Relaxed structures: InGaAl2O6

One point defect at a time was put into InGaAl2O6: In-on-Ga antisite; In vacancy; Li interstitial. The perfect cell has 40 atoms. Its lattice was held, and the atoms relaxed.

A neutral In-on-Ga antisite in InGaAl2O6 (R3), 40-atom cell, relaxed in PBEsol (VASP):
{"group": "R3", "cell": {"a": 10.043, "c": 13.34}, "sites": [["Al", "3a", 0, 0, 0.3491], ["Al", "3a", 0, 0, 0.8523], ["Al", "9b", 0.0043, 0.5017, 0.8516], ["Al", "9b", 0.1683, 0.3377, 0.6819], ["Ga", "9b", 0.0003, 0.5, 0.6418], ["In", "3a", 0, 0, 0.131], ["In", "3a", 0, 0, 0.6307], ["In", "9b", 0.1672, 0.336, 0.4635], ["O", "9b", 0.0039, 0.6845, 0.5909], ["O", "9b", 0.0066, 0.2013, 0.5879], ["O", "9b", 0.0101, 0.8084, 0.0861], ["O", "9b", 0.0102, 0.1585, 0.2568], ["O", "9b", 0.0105, 0.3066, 0.085], ["O", "9b", 0.0304, 0.8678, 0.7548], ["O", "9b", 0.1688, 0.0168, 0.9238], ["O", "9b", 0.1746, 0.1406, 0.4216]]}

A neutral In vacancy in InGaAl2O6 (R3), 40-atom cell, spin-polarized, relaxed in PBEsol (VASP):
{"group": "R3", "cell": {"a": 10.043, "c": 13.34}, "sites": [["Al", "3a", 0, 0, 0.3327], ["Al", "3a", 0, 0, 0.8527], ["Al", "9b", 0, 0.5005, 0.3489], ["Al", "9b", 0.011, 0.5022, 0.853], ["Ga", "3a", 0, 0, 0.6405], ["Ga", "9b", 0.0044, 0.4998, 0.6404], ["In", "9b", 0.0032, 0.5017, 0.1311], ["O", "9b", 0.0032, 0.6822, 0.5887], ["O", "9b", 0.0054, 0.1852, 0.5899], ["O", "9b", 0.0055, 0.3044, 0.0878], ["O", "9b", 0.01, 0.1655, 0.2612], ["O", "9b", 0.0147, 0.7979, 0.0838], ["O", "9b", 0.0239, 0.8676, 0.7524], ["O", "9b", 0.1731, 0.0214, 0.9231], ["O", "9b", 0.174, 0.137, 0.4208]]}

A neutral Li interstitial in InGaAl2O6 (R3), 40-atom cell, relaxed in PBEsol (VASP):
{"group": "R3", "cell": {"a": 10.043, "c": 13.34}, "sites": [["Al", "3a", 0, 0, 0.3307], ["Al", "3a", 0, 0, 0.8615], ["Al", "9b", 0.0006, 0.4995, 0.8518], ["Al", "9b", 0.0007, 0.4998, 0.3483], ["Ga", "3a", 0, 0, 0.6629], ["Ga", "9b", 0.1663, 0.8318, 0.9752], ["In", "3a", 0, 0, 0.1172], ["In", "9b", 0.1657, 0.8306, 0.462], ["Li", "3a", 0, 0, 0.4993], ["O", "9b", 0.0035, 0.6861, 0.5907], ["O", "9b", 0.0043, 0.1774, 0.5894], ["O", "9b", 0.01, 0.1609, 0.2515], ["O", "9b", 0.0103, 0.8018, 0.0857], ["O", "9b", 0.011, 0.3089, 0.0848], ["O", "9b", 0.0342, 0.8733, 0.7592], ["O", "9b", 0.1689, 0.1352, 0.4167], ["O", "9b", 0.1732, 0.02, 0.9267]]}
